Relaxed structures: Na4Ag2PSb

One point defect at a time was put into Na4Ag2PSb: P vacancy; Na-on-Ag antisite; Sb vacancy. The perfect cell has 32 atoms. Its lattice was held, and the atoms relaxed.

Na4Ag2PSb (Amm2), relaxed in PBEsol:
{"group": "Amm2", "cell": {"a": 5.628, "b": 8.955, "c": 7.449}, "sites": [["Ag", "4c", 0.252, 0, 0.6737], ["Na", "4d", 0, 0.1726, 0.0011], ["Na", "4e", 0.5, 0.1821, 0.2915], ["P", "2b", 0.5, 0, 0.9388], ["Sb", "2a", 0, 0, 0.3689]]}

A neutral P vacancy in Na4Ag2PSb (Amm2), 32-atom cell, relaxed in r2SCAN:
{"group": "Fmm2", "cell": {"a": 11.29, "b": 17.908, "c": 15.125}, "sites": [["Ag", "8d", 0.1193, 0, 0.912], ["Ag", "8d", 0.1273, 0, 0.4132], ["Ag", "16e", 0.1241, 0.2485, 0.6641], ["Na", "8c", 0, 0.0893, 0.1013], ["Na", "8c", 0, 0.0941, 0.59], ["Na", "8c", 0, 0.1579, 0.859], ["Na", "8c", 0, 0.1614, 0.3579], ["Na", "16e", 0.2352, 0.0874, 0.2492], ["Na", "16e", 0.2447, 0.1641, 0], ["P", "4a", 0, 0, 0.2829], ["P", "8c", 0, 0.2481, 0.0319], ["Sb", "8b", 0.25, 0.25, 0.3161], ["Sb", "8d", 0.243, 0, 0.57]]}

A neutral P vacancy in Na4Ag2PSb (Amm2), 32-atom cell, relaxed in PBEsol:
{"group": "Fmm2", "cell": {"a": 11.257, "b": 17.911, "c": 14.898}, "sites": [["Ag", "8d", 0.1188, 0, 0.9146], ["Ag", "8d", 0.1265, 0, 0.4126], ["Ag", "16e", 0.124, 0.2484, 0.6643], ["Na", "8c", 0, 0.09, 0.1005], ["Na", "8c", 0, 0.0942, 0.5906], ["Na", "8c", 0, 0.1572, 0.8576], ["Na", "8c", 0, 0.1612, 0.3562], ["Na", "16e", 0.2367, 0.0882, 0.2495], ["Na", "16e", 0.2453, 0.1638, 0.0006], ["P", "4a", 0, 0, 0.2815], ["P", "8c", 0, 0.2486, 0.0316], ["Sb", "8b", 0.25, 0.25, 0.3169], ["Sb", "8d", 0.2438, 0, 0.5692]]}

A neutral Na-on-Ag antisite in Na4Ag2PSb (Amm2), 32-atom cell, relaxed in r2SCAN:
32
Lattice="-5.6451 0 -7.5623 5.6451 0 -7.5623 5.6451 -8.9539 0" pbc="T T T"
Sb -0.058 0 -12.436
P 2.829 -4.46 -11.819
Na 5.603 -5.999 -11.395
Na -0.042 -2.955 -11.395
Ag -1.426 0 -10.129
Na 1.458 0 -10.079
Na 2.84 -6.121 -9.191
Na 2.873 -2.886 -9.049
Sb 5.674 -4.517 -8.555
Sb 0.029 -4.437 -8.555
P -2.737 0 -8.071
P 2.904 0 -7.891
Na -0.042 -7.407 -7.541
Na 5.636 -7.417 -7.454
Na -0.009 -1.537 -7.454
Na 5.603 -1.547 -7.541
Ag 4.228 -4.506 -6.265
Ag -1.417 -4.448 -6.265
Ag 1.427 -4.458 -6.248
Ag 7.072 -4.496 -6.248
Na 2.791 -7.32 -5.463
Na -2.854 -1.633 -5.463
Na 8.466 -7.348 -5.375
Na 2.821 -1.606 -5.375
Sb -0.071 0 -4.691
P 2.829 -4.493 -4.257
Na 5.606 -6.012 -3.747
Na -0.039 -2.942 -3.747
Ag 1.43 0 -2.45
Ag -1.396 0 -2.337
Na 2.84 -2.833 -1.629
Na 2.873 -6.068 -1.487

A neutral Na-on-Ag antisite in Na4Ag2PSb (Amm2), 32-atom cell, relaxed in PBEsol:
32
Lattice="-5.6283 0 -7.449 5.6283 0 -7.449 5.6283 -8.9554 0" pbc="T T T"
Sb -0.08 0 -12.266
P 2.821 -4.454 -11.639
Na 5.588 -6.015 -11.235
Na -0.04 -2.941 -11.235
Ag -1.429 0 -9.975
Na 1.453 0 -9.92
Na 2.83 -6.122 -9.042
Na 2.867 -2.875 -8.896
Sb 5.658 -4.523 -8.441
Sb 0.03 -4.433 -8.441
P -2.74 0 -7.943
P 2.932 0 -7.752
Na -0.023 -7.391 -7.441
Na 5.611 -7.405 -7.352
Na -0.017 -1.55 -7.352
Na 5.605 -1.565 -7.441
Ag 1.423 -4.46 -6.158
Ag 4.214 -4.51 -6.175
Ag 7.051 -4.495 -6.158
Ag -1.414 -4.445 -6.175
Na 2.779 -7.318 -5.366
Na -2.849 -1.637 -5.366
Na 8.432 -7.336 -5.275
Na 2.804 -1.619 -5.275
Sb -0.073 0 -4.638
P 2.821 -4.501 -4.19
Na 5.586 -6.025 -3.701
Na -0.043 -2.93 -3.701
Ag 1.427 0 -2.421
Ag -1.384 0 -2.304
Na 2.83 -2.833 -1.593
Na 2.867 -6.081 -1.447

A neutral Sb vacancy in Na4Ag2PSb (Amm2), 32-atom cell, relaxed in r2SCAN:
{"group": "Fmm2", "cell": {"a": 11.29, "b": 17.908, "c": 15.125}, "sites": [["Ag", "8d", 0.1191, 0, 0.6605], ["Ag", "8d", 0.1299, 0, 0.1672], ["Ag", "16e", 0.125, 0.2444, 0.9111], ["Na", "8c", 0, 0.085, 0.5011], ["Na", "8c", 0, 0.0852, 0.0056], ["Na", "8c", 0, 0.1514, 0.7437], ["Na", "8c", 0, 0.1697, 0.2495], ["Na", "16e", 0.2407, 0.0929, 0.3572], ["Na", "16e", 0.2491, 0.1592, 0.1041], ["P", "8b", 0.25, 0.25, 0.28], ["P", "8d", 0.2389, 0, 0.0278], ["Sb", "4a", 0, 0, 0.316], ["Sb", "8c", 0, 0.2494, 0.5636]]}

A neutral Sb vacancy in Na4Ag2PSb (Amm2), 32-atom cell, relaxed in PBEsol:
{"group": "Fmm2", "cell": {"a": 11.257, "b": 17.911, "c": 14.898}, "sites": [["Ag", "8d", 0.1192, 0, 0.6605], ["Ag", "8d", 0.1294, 0, 0.1672], ["Ag", "16e", 0.1252, 0.245, 0.9116], ["Na", "8c", 0, 0.0856, 0.0046], ["Na", "8c", 0, 0.0862, 0.5011], ["Na", "8c", 0, 0.1509, 0.7452], ["Na", "8c", 0, 0.1687, 0.2504], ["Na", "16e", 0.2416, 0.0929, 0.3558], ["Na", "16e", 0.2493, 0.1591, 0.1033], ["P", "8b", 0.25, 0.25, 0.2798], ["P", "8d", 0.2414, 0, 0.0289], ["Sb", "4a", 0, 0, 0.317], ["Sb", "8c", 0, 0.2498, 0.5647]]}
